Computed properties of FeRuSb4 (P21212)

This crystal was built from RuSb2 (Pnnm) by making a 2 + 2 superlattice of Ru and Fe (001) planes.

Structure relaxed by PBE in the program VASP. Relaxed separately: the machine-learned potential PET-OMat-S.

Computing times, on virtual CPUs of a shared server
Method | k-points | One run
PBE (VASP) | 6×5×5 | 3.4 min on 2 CPUs
PET-OMat-S | n/a | under 1 s on 1 CPU
One run is the wall time to compute the 12-atom cell from scratch, at fixed geometry with those k-points, plus any analysis of its bands, orbitals and charges, which differs between methods.

The density of states is a broadened average over interpolated bands, and can be 20% or more from the value at the Fermi level itself. The properties listed below are for a state with no moment on Fe.

The crystal is orthorhombic (P21212). Its primitive cell in POSCAR format:
FeRuSb4
1.0
-5.9374 0 0
0 0 -6.3977
0 -6.6384 0
Fe Ru Sb
2 2 8
Direct
0 0.9976 0
0.5 0.7524 0.5
0 0.5026 0
0.5 0.2474 0.5
0.1844 0.9951 0.3523
0.1886 0.5059 0.3593
0.8156 0.9951 0.6477
0.8114 0.5059 0.6407
0.6844 0.7549 0.1477
0.6886 0.2441 0.1407
0.3156 0.7549 0.8523
0.3114 0.2441 0.8593

At 0 K, PET-OMat-S finds no imaginary vibration at the zone centre.

Formation energy (eV/atom): PBE gives −0.120, PET-OMat-S gives −0.112
Volume per atom (Å³): PBE gives 21.01, PET-OMat-S gives 20.99
Bulk modulus (GPa): PET-OMat-S gives 101
Density of states within 0.4 eV of E_F (states/eV per atom): PBE gives 0.52

It has no band gap in PBE, and the states at the Fermi level are mainly Fe d and Ru d.